Relaxed structures: Pb2TiSnO6

Biaxial strain was applied to Pb2TiSnO6 in the (001) plane. Positive strain is tensile. The atoms and the rest of the lattice relaxed, so that the only stress is the imposed one.

Pb2TiSnO6 (I4mm), -0.5% biaxial strain in the (001) plane, relaxed in PBEsol (GPAW):
{"group": "I4mm", "cell": {"a": 5.625, "c": 8.127}, "sites": [["O", "2a", 0, 0, 0.0214], ["O", "2a", 0, 0, 0.5079], ["O", "8c", 0.2447, 0.2447, 0.2508], ["Pb", "4b", 0, 0.5, 0.0517], ["Sn", "2a", 0, 0, 0.7764], ["Ti", "2a", 0, 0, 0.2776]]}

Pb2TiSnO6 (I4mm), -1% biaxial strain in the (001) plane, relaxed in PBEsol (GPAW):
{"group": "I4mm", "cell": {"a": 5.597, "c": 8.185}, "sites": [["O", "2a", 0, 0, 0.0209], ["O", "2a", 0, 0, 0.5074], ["O", "8c", 0.2447, 0.2447, 0.2501], ["Pb", "4b", 0, 0.5, 0.0521], ["Sn", "2a", 0, 0, 0.7779], ["Ti", "2a", 0, 0, 0.2795]]}

Pb2TiSnO6 (I4mm), -1.5% biaxial strain in the (001) plane, relaxed in PBEsol (GPAW):
{"group": "I4mm", "cell": {"a": 5.569, "c": 8.257}, "sites": [["O", "2a", 0, 0, 0.0204], ["O", "2a", 0, 0, 0.5066], ["O", "8c", 0.2446, 0.2446, 0.249], ["Pb", "4b", 0, 0.5, 0.0528], ["Sn", "2a", 0, 0, 0.7801], ["Ti", "2a", 0, 0, 0.2816]]}

Pb2TiSnO6 (I4mm), -1.5% biaxial strain in the (001) plane, other dimensions held, relaxed in PBEsol (GPAW):
{"group": "I4mm", "cell": {"a": 5.569, "c": 8.079}, "sites": [["O", "2a", 0, 0, 0.022], ["O", "2a", 0, 0, 0.5096], ["O", "8c", 0.2445, 0.2445, 0.2522], ["Pb", "4b", 0, 0.5, 0.0478], ["Sn", "2a", 0, 0, 0.7762], ["Ti", "2a", 0, 0, 0.2777]]}
